Crystal record: Hf3C2N (I4/mmm)

The starting structure is that of HfC (Fm-3m), with 1/3 of the C replaced by N in one ordered arrangement.

VASP relaxed the cell in PBEsol, with PBE PAW potentials (C, N, Hf_pv), a 520 eV cutoff, Gaussian smearing of 0.1 eV. A copy was also relaxed with the machine-learned potential MACE-MPA-0.

Computing times, on virtual CPUs of a shared server
Method | k-points | One run
PBEsol (VASP) | 12×12×12 | 2.7 min on 1 CPU
MACE-MPA-0 | n/a | under 1 s on 1 CPU
One run is the wall time to compute the 6-atom cell from scratch, at fixed geometry with those k-points, plus any analysis of its bands, orbitals and charges, which differs between methods.

The density of states is a broadened average over interpolated bands, and can be 20% or more from the value at the Fermi level itself. The formation energy's elemental references include diamond-cubic C.

The crystal is tetragonal, I4/mmm (No. 139), with a = 3.230 Å, c = 13.715 Å. Its sites are C 4e (0, 0, 0.1652); N 2b (0, 0, 1/2); Hf 2a (0, 0, 0), 4e (0, 0, 0.3331).

Formation energy (eV/atom): PBEsol gives −1.399, MACE-MPA-0 gives −1.348
Volume per atom (Å³): PBEsol gives 11.92, MACE-MPA-0 gives 12.16
Bulk modulus (GPa): PBEsol gives 269, MACE-MPA-0 gives 296
Density of states at E_F (states/eV per atom): PBEsol gives 0.19
Shear modulus (GPa): PBEsol gives 208, MACE-MPA-0 gives 204
Highest phonon at Γ (cm⁻¹): PBEsol gives 635, MACE-MPA-0 gives 606

It has no band gap in PBEsol, and the states at the Fermi level are mainly Hf d.

At 0 K, PBEsol finds no imaginary vibration at the zone centre.